Sr2PbSb2 (Cmc21)

Sr2PbSb2 was derived from Sr2ZnSb2 (Cmc21) by replacing Zn by Pb.

We optimised the atoms and lattice with plane-wave PBEsol in VASP, keeping the symmetry. We then ran the hybrid HSE06 (VASP) on the result. For comparison we relaxed it with the machine-learned potential MACE-MPA-0 and r2SCAN (VASP).

Computing times, on virtual CPUs of a shared Intel Xeon server
Method | k-points | One run
PBEsol (VASP) | 5×3×5 | 3.2 min on 1 CPU
r2SCAN (VASP) | 5×3×5 | 3.3 min on 6 CPUs
v2-sregTM (VASP) | 5×3×5 | 5.5 min on 2 CPUs
HSEsol (VASP) | 3×2×3 | 3 min on 12 CPUs
HSE06 (VASP) | 3×2×3 | 3.2 min on 12 CPUs
MACE-MPA-0 | n/a | under 1 s on 1 CPU
One run is the wall time to compute the 10-atom cell from scratch, at fixed geometry with those k-points, plus any analysis of its bands, orbitals and charges, which differs between methods.

The cell's proportions changed by 32% as it relaxed. Spin-orbit coupling is left out of the properties listed below, though the crystal holds Pb and Sb.

data_Sr2PbSb2
_symmetry_space_group_name_H-M 'Cmc21'
_symmetry_Int_Tables_number 36
_cell_length_a 4.686
_cell_length_b 20.658
_cell_length_c 7.075
_cell_angle_alpha 90
_cell_angle_beta 90
_cell_angle_gamma 90
loop_
_atom_site_label
_atom_site_fract_x
_atom_site_fract_y
_atom_site_fract_z
Pb1 0 0.6049 0.3142
Sr1 0 0.0325 0.0334
Sr2 0 0.1938 0.7132
Sb1 0 0.1909 0.2207
Sb2 0 0.4248 0.2288

Property | PBEsol | HSE06 | MACE-MPA-0 | r2SCAN
Band gap (eV) | 0.28 | 0.61 | n/a | 0.53
Formation energy (eV/atom) | −0.724 | n/a | −0.722 | n/a
Volume per atom (Å³) | 34.25 | n/a | 36.36 | 35.79
Bulk modulus (GPa) | 32 | n/a | 29 | 32
Shear modulus (GPa) | 14 | n/a | 13 | 14
Debye temperature from elasticity (K) | 153 | n/a | 154 | 157
Highest TO phonon at Γ (cm⁻¹) | 146 | n/a | 127 | 144

At 0 K, PBEsol finds no imaginary vibration at the zone centre.